Relaxed structures: Ba2GaSnP

In Ba2GaSnP, every Ga atom was replaced by Al or In. Each began in the structure of Ba2GaSnP, and the atoms and the lattice relaxed within its symmetry.

Ba2GaSnP (P21/m), relaxed in PBEsol (VASP):
{"group": "P2_1/m", "cell": {"a": 7.792, "b": 4.54, "c": 9.894, "beta": 107.31}, "sites": [["Ba", "2e", 0.1965, 0.75, 0.3977], ["Ba", "2e", 0.2344, 0.75, 0.9677], ["Ga", "2e", 0.4765, 0.25, 0.2603], ["P", "2e", 0.1699, 0.25, 0.1722], ["Sn", "2e", 0.3293, 0.25, 0.6985]]}

Ba2AlSnP (P21/m), relaxed in PBEsol (VASP):
{"group": "P2_1/m", "cell": {"a": 7.871, "b": 4.573, "c": 9.8, "beta": 106.93}, "sites": [["Al", "2e", 0.472, 0.25, 0.2643], ["Ba", "2e", 0.1871, 0.75, 0.3973], ["Ba", "2e", 0.233, 0.75, 0.9654], ["P", "2e", 0.1696, 0.25, 0.1722], ["Sn", "2e", 0.3355, 0.25, 0.697]]}

Ba2InSnP (P21/m), relaxed in PBEsol (VASP):
{"group": "P2_1/m", "cell": {"a": 8.081, "b": 4.882, "c": 8.257, "beta": 93.72}, "sites": [["Ba", "2e", 0.0028, 0.75, 0.7756], ["Ba", "2e", 0.4908, 0.25, 0.1743], ["In", "2e", 0.3284, 0.75, 0.4111], ["P", "2e", 0.2322, 0.75, 0.1052], ["Sn", "2e", 0.2818, 0.25, 0.5957]]}

Ba2InSnP (P21/m), held on the lattice of Ba2GaSnP, relaxed in r2SCAN (VASP):
{"group": "P2_1/m", "cell": {"a": 7.901, "b": 4.597, "c": 10.119, "beta": 107.75}, "sites": [["Ba", "2e", 0.1781, 0.75, 0.3901], ["Ba", "2e", 0.235, 0.75, 0.9743], ["In", "2e", 0.4871, 0.25, 0.2706], ["P", "2e", 0.1612, 0.25, 0.1711], ["Sn", "2e", 0.3049, 0.25, 0.6937]]}

Ba2InSnP (P21/m), held on the lattice of Ba2GaSnP, relaxed in PBEsol (VASP):
{"group": "P2_1/m", "cell": {"a": 7.788, "b": 4.547, "c": 9.879, "beta": 107.27}, "sites": [["Ba", "2e", 0.1726, 0.75, 0.3899], ["Ba", "2e", 0.2412, 0.75, 0.9748], ["In", "2e", 0.4804, 0.25, 0.2785], ["P", "2e", 0.1534, 0.25, 0.1674], ["Sn", "2e", 0.307, 0.25, 0.6905]]}
